Relaxed structures: Ba2YB2O6Cl

One point defect at a time was put into Ba2YB2O6Cl: B vacancy (site 1 of 2); O vacancy (site 2 of 4); Ba vacancy (11-fold site). The perfect cell has 48 atoms. Its lattice was held, and the atoms relaxed.

Ba2YB2O6Cl (P21/m), relaxed in r2SCAN:
{"group": "P2_1/m", "cell": {"a": 6.435, "b": 5.308, "c": 11.31, "beta": 96.08}, "sites": [["B", "2e", 0.2105, 0.25, 0.0731], ["B", "2e", 0.3764, 0.25, 0.7254], ["Ba", "2e", 0.0923, 0.75, 0.2061], ["Ba", "2e", 0.3428, 0.75, 0.5751], ["Cl", "2e", 0.1491, 0.25, 0.414], ["O", "2e", 0.0076, 0.25, 0.0941], ["O", "2e", 0.4756, 0.75, 0.3534], ["O", "4f", 0.2913, 0.0278, 0.7623], ["O", "4f", 0.3247, 0.0303, 0.0656], ["Y", "2e", 0.347, 0.75, 0.9131]]}

Ba2YB2O6Cl (P21/m), relaxed in PBEsol:
{"group": "P2_1/m", "cell": {"a": 6.386, "b": 5.273, "c": 11.218, "beta": 96.26}, "sites": [["B", "2e", 0.2106, 0.25, 0.0741], ["B", "2e", 0.3764, 0.25, 0.7244], ["Ba", "2e", 0.0923, 0.75, 0.2068], ["Ba", "2e", 0.3413, 0.75, 0.574], ["Cl", "2e", 0.1502, 0.25, 0.416], ["O", "2e", 0.0061, 0.25, 0.0959], ["O", "2e", 0.4721, 0.75, 0.354], ["O", "4f", 0.2892, 0.0261, 0.761], ["O", "4f", 0.3257, 0.0282, 0.0666], ["Y", "2e", 0.3474, 0.75, 0.9126]]}

A neutral B vacancy (site 1 of 2) in Ba2YB2O6Cl (P21/m), 48-atom cell, spin-polarized, relaxed in r2SCAN:
47
Lattice="-6.4354 5.3083 0.015 -6.4354 -5.3083 0.015 5.2632 0 11.2337" pbc="T T T"
O -10.763 0.17 0.732
O -4.328 2.484 0.717
O -4.306 -2.821 0.835
O -4.306 0.167 0.835
B -5.072 -3.974 0.858
Y -8.66 1.278 0.923
B -5.072 1.32 0.858
Y -2.224 1.376 0.908
O -6.403 -3.992 1.112
O -6.403 1.338 1.112
Ba -5.805 3.981 2.32
O -2.072 -1.99 2.407
O -2.072 -0.664 2.407
Ba -5.958 -1.327 2.482
O -8.573 -0.123 2.687
O -2.137 2.777 2.672
B -9.127 -1.327 3.13
O -3.756 3.981 3.976
O -4.19 -1.327 4.313
Cl 0.228 1.101 4.633
Cl -6.208 1.554 4.648
Ba -2.982 -3.575 4.694
Ba -2.982 0.921 4.694
Ba -4.919 3.981 6.438
Ba -5.247 -1.327 6.523
Cl -1.75 -1.327 6.768
Cl -1.831 3.981 6.804
O -3.916 -3.957 7.194
O -3.916 1.303 7.194
B 1.551 1.309 8.145
B -4.885 1.345 8.16
O 1.004 0.122 8.588
O -5.469 0.188 8.649
O -5.431 2.532 8.603
O 0.967 2.466 8.634
Ba -1.532 -3.971 8.821
Ba -1.532 1.317 8.821
Y -5.238 -1.327 10.257
O -1.032 -1.327 10.256
Y 1.218 -1.327 10.287
O -1.048 3.981 10.252
B -2.359 -1.327 10.444
B -2.381 3.981 10.433
O -3.115 -2.492 10.499
O -3.115 -0.162 10.499
O 3.307 -0.157 10.476
O -3.128 2.811 10.491

A neutral B vacancy (site 1 of 2) in Ba2YB2O6Cl (P21/m), 48-atom cell, spin-polarized, relaxed in PBEsol:
47
Lattice="-6.386 5.2734 0.0247 -6.386 -5.2734 0.0247 5.2056 0 11.1307" pbc="T T T"
O -4.291 2.476 0.744
O -4.284 -2.787 0.82
O -10.677 0.16 0.768
O -4.284 0.15 0.82
B -5.041 -3.949 0.869
Y -8.603 1.293 0.947
B -5.041 1.312 0.869
Y -2.217 1.344 0.923
O -6.372 -3.966 1.138
O -6.372 1.33 1.138
Ba -5.793 3.955 2.32
O -2.059 -1.99 2.404
Ba -5.933 -1.318 2.445
O -2.059 -0.646 2.404
O -8.498 -0.111 2.698
O -2.112 2.748 2.674
B -9.062 -1.318 3.133
O -3.751 3.955 3.963
O -4.169 -1.318 4.274
Cl 0.242 1.114 4.614
Cl -6.144 1.522 4.639
Ba -2.938 -3.55 4.665
Ba -2.938 0.913 4.665
Ba -4.889 3.955 6.374
Ba -5.229 -1.318 6.468
Cl -1.735 -1.318 6.676
Cl -1.831 3.955 6.779
O -3.87 -3.915 7.126
O -3.87 1.278 7.126
B -4.856 1.328 8.08
B 1.53 1.308 8.056
O 0.974 0.117 8.485
O -5.412 2.52 8.51
O 0.935 2.464 8.546
O -5.451 0.173 8.571
Ba -1.534 -3.936 8.747
Ba -1.534 1.299 8.747
O -1.035 -1.318 10.135
Y -5.207 -1.318 10.19
Y 1.196 -1.318 10.178
O -1.04 3.955 10.177
B -2.378 3.955 10.339
O -3.115 -2.489 10.42
B -2.362 -1.318 10.354
O -3.115 -0.148 10.42
O 3.259 -0.144 10.363
O -3.127 2.781 10.387

A neutral O vacancy (site 2 of 4) in Ba2YB2O6Cl (P21/m), 48-atom cell, relaxed in r2SCAN:
47
Lattice="-6.4354 5.3083 0.015 -6.4354 -5.3083 0.015 5.2632 0 11.2337" pbc="T T T"
O -4.448 -2.819 0.715
O -4.448 0.165 0.715
O -4.389 2.496 0.738
B -5.16 -4.001 0.829
O -10.824 0.158 0.753
B -5.16 1.347 0.829
Y -8.749 1.32 0.99
Y -2.313 1.334 0.975
O -6.482 -4.039 1.107
O -6.482 1.385 1.107
Ba -6.104 -1.327 2.322
Ba -6.088 3.981 2.32
O -2.178 -2.507 2.665
O -8.591 -0.147 2.698
O -2.178 -0.147 2.665
O -2.156 2.801 2.683
B -9.183 -1.327 3.111
B -2.763 -1.327 3.088
O -3.8 -1.327 3.986
O -3.797 3.981 3.981
Cl -5.98 1.324 4.687
Cl 0.455 1.33 4.672
Ba -2.725 -3.98 4.775
Ba -2.725 1.326 4.775
Ba -4.913 -1.327 6.481
Ba -4.926 3.981 6.479
Cl -8.09 -1.327 6.613
Cl -1.663 -1.327 6.559
O -3.849 -4.026 7.285
O -3.849 1.372 7.285
B -4.886 1.345 8.183
B 1.55 1.309 8.168
O -5.44 -2.805 8.603
O 0.935 0.14 8.592
O -5.44 0.151 8.603
O -5.501 2.514 8.607
Ba -1.553 -4.007 8.907
Ba -1.553 1.352 8.907
O -1.105 3.981 10.214
Y -5.222 -1.327 10.285
Y 1.162 -1.327 10.277
B -2.303 -1.327 10.437
B -2.438 3.981 10.431
O -3.09 -2.476 10.528
O -3.09 -0.178 10.528
O 3.241 -0.164 10.491
O -3.194 2.819 10.506

A neutral O vacancy (site 2 of 4) in Ba2YB2O6Cl (P21/m), 48-atom cell, relaxed in PBEsol:
47
Lattice="-6.386 5.2734 0.0247 -6.386 -5.2734 0.0247 5.2056 0 11.1307" pbc="T T T"
O -4.408 -2.79 0.729
O -4.408 0.154 0.729
O -4.346 2.491 0.74
B -5.119 -3.977 0.84
O -10.732 0.145 0.764
B -5.119 1.341 0.84
Y -8.683 1.314 0.998
Y -2.297 1.323 0.974
O -6.441 -4.021 1.131
O -6.441 1.384 1.131
Ba -6.066 -1.318 2.31
Ba -6.045 3.955 2.31
O -2.153 -2.499 2.66
O -8.52 -0.136 2.7
O -2.153 -0.138 2.66
O -2.134 2.773 2.676
B -9.121 -1.318 3.108
B -2.747 -1.318 3.078
O -3.799 -1.318 3.966
O -3.797 3.955 3.959
Ba -2.708 -3.954 4.749
Cl -5.943 1.314 4.684
Ba -2.708 1.318 4.749
Cl 0.443 1.322 4.66
Ba -4.899 -1.318 6.417
Ba -4.913 3.955 6.422
Cl -1.676 -1.318 6.503
Cl -8.044 -1.318 6.554
O -3.812 -4.014 7.221
O -3.812 1.378 7.221
B -4.862 1.341 8.108
B 1.524 1.296 8.084
O -5.416 -2.777 8.523
O -5.416 0.141 8.523
O 0.892 0.131 8.505
O -5.494 2.506 8.53
Ba -1.555 -3.991 8.822
Ba -1.555 1.354 8.822
O -1.1 3.955 10.111
Y -5.185 -1.318 10.197
Y 1.126 -1.318 10.184
B -2.436 3.955 10.333
O -3.066 -2.468 10.435
B -2.277 -1.318 10.353
O -3.066 -0.169 10.435
O 3.191 -0.153 10.383
O -3.195 2.789 10.407

A neutral Ba vacancy (11-fold site) in Ba2YB2O6Cl (P21/m), 48-atom cell, spin-polarized, relaxed in r2SCAN:
47
Lattice="-6.4354 5.3083 0.015 -6.4354 -5.3083 0.015 5.2632 0 11.2337" pbc="T T T"
O -10.83 0.179 0.693
O -4.395 2.475 0.678
B -5.133 -3.963 0.824
O -4.378 -2.804 0.801
O -4.378 0.15 0.801
B -5.133 1.309 0.824
Y -8.728 1.299 0.992
Y -2.292 1.355 0.977
O -6.463 -3.959 1.056
O -6.463 1.304 1.056
Ba -6.051 3.981 2.273
Ba -6.045 -1.327 2.521
O -2.071 -2.505 2.594
O -2.071 -0.149 2.594
O -8.624 -0.143 2.74
O -2.189 2.797 2.725
B -2.68 -1.327 2.963
B -9.204 -1.327 3.141
O -3.745 -1.327 3.813
O -3.854 3.981 3.955
Cl 0.396 1.179 4.605
Cl -6.039 1.475 4.62
Ba -2.859 -3.746 4.826
Ba -2.859 1.092 4.826
Ba -5.044 3.981 6.36
Cl -1.72 -1.327 6.693
Cl -1.925 3.981 6.756
O -3.797 -4.067 7.371
O -3.797 1.413 7.371
B 1.566 1.294 8.191
B -4.87 1.36 8.205
O 0.977 0.123 8.586
O -5.429 0.199 8.608
O -5.459 2.531 8.601
O 1.007 2.455 8.593
Ba -1.537 -4.021 8.893
Ba -1.537 1.367 8.893
Y -5.219 -1.327 10.232
O -1.059 -1.327 10.198
O -1.085 3.981 10.193
Y 1.188 -1.327 10.341
B -2.389 -1.327 10.416
B -2.417 3.981 10.426
O -3.139 -2.49 10.494
O -3.139 -0.164 10.494
O 3.273 -0.161 10.5
O -3.163 2.815 10.515

A neutral Ba vacancy (11-fold site) in Ba2YB2O6Cl (P21/m), 48-atom cell, spin-polarized, relaxed in PBEsol:
47
Lattice="-6.386 5.2734 0.0247 -6.386 -5.2734 0.0247 5.2056 0 11.1307" pbc="T T T"
O -10.751 0.166 0.716
O -4.365 2.47 0.691
B -5.103 -3.937 0.836
O -4.347 -2.773 0.82
O -4.347 0.137 0.82
B -5.103 1.3 0.836
Y -8.675 1.29 0.997
Y -2.289 1.347 0.973
O -6.435 -3.93 1.069
O -6.435 1.293 1.069
Ba -6.01 3.955 2.276
Ba -5.99 -1.318 2.518
O -2.052 -2.498 2.591
O -2.052 -0.139 2.591
O -2.159 2.768 2.727
O -8.545 -0.132 2.751
B -2.664 -1.318 2.958
B -9.13 -1.318 3.141
O -3.732 -1.318 3.811
O -3.844 3.955 3.928
Cl 0.423 1.147 4.538
Cl -5.963 1.49 4.562
Ba -2.828 -3.706 4.825
Ba -2.828 1.069 4.825
Ba -4.984 3.955 6.34
Cl -1.682 -1.318 6.611
Cl -1.898 3.955 6.683
O -3.76 -4.064 7.297
O -3.76 1.427 7.297
B 1.543 1.286 8.098
B -4.843 1.35 8.123
O 0.934 0.119 8.511
O -5.422 0.189 8.523
O 0.964 2.448 8.498
O -5.452 2.518 8.536
Ba -1.543 -4.003 8.805
Ba -1.543 1.366 8.805
Y -5.206 -1.318 10.128
O -1.065 -1.318 10.104
O -1.089 3.955 10.093
Y 1.155 -1.318 10.24
B -2.397 -1.318 10.324
B -2.422 3.955 10.337
O -3.146 -2.485 10.4
O -3.146 -0.152 10.4
O 3.219 -0.149 10.403
O -3.167 2.785 10.428
